Computed properties of K4AgAuSbAs (Cm)

This crystal was modelled from K4AgAuSb2 (C2/m; itself made from K2AuSb by substitution) by replacing 50% of the Sb by As in an ordered pattern.

VASP relaxed the cell in PBEsol, with PBE PAW potentials (K_sv, As, Ag, Sb, Au), a 450 eV cutoff, Gaussian smearing of 0.02 eV. That geometry also served for the hybrid HSE06 (PySCF) and mBJ (VASP). A copy was also relaxed with the machine-learned potential PET-MAD-S 1.6.

Computing times, on virtual CPUs of a shared server
Method | k-points | One run
PBEsol (VASP) | 4×4×4 | not given
mBJ (VASP) | 4×4×4 | not given
HSE06 (PySCF) | 2×2×2 | 27 min on 1 CPU
PET-MAD-S 1.6 | n/a | under 1 s on 1 CPU
One run is the wall time to compute the 8-atom cell from scratch, at fixed geometry with those k-points, plus any analysis of its bands, orbitals and charges, which differs between methods.

Property | Method and value
Band gap (eV) | PBEsol gives 1.02, HSE06 gives 1.45, mBJ gives 1.83
Formation energy (eV/atom) | PBEsol gives −0.426, PET-MAD-S 1.6 gives −0.571
Volume per atom (Å³) | PBEsol gives 30.92, PET-MAD-S 1.6 gives 31.85
Bulk modulus (GPa) | PBEsol gives 21
Harmonic-mean electron mass (m_e) | PBEsol gives 0.322, mBJ gives 0.446
Harmonic-mean hole mass (m_e) | PBEsol gives 1.38, mBJ gives 2.34
Shear modulus (GPa) | PBEsol gives 10

In PBEsol the gap is indirect; the valence edge is mainly As p and Sb p.

At 0 K, PBEsol finds no imaginary vibration at the zone centre, though PET-MAD-S 1.6 finds almost no stiffness against one strain.

The crystal is monoclinic (Cm). Its primitive cell in extended XYZ format, in Å:
8
Lattice="3.9395 -5.0945 -0.017 3.9395 5.0945 -0.017 -0.0287 0 6.1629" pbc="T T T"
K 2.674 1.707 4.633
K 5.071 1.805 1.498
K 2.674 -1.707 4.633
K 5.071 -1.805 1.498
Ag 0.056 0 3.022
As 2.095 0 1.534
Sb 5.809 0 4.596
Au 0.086 0 0.055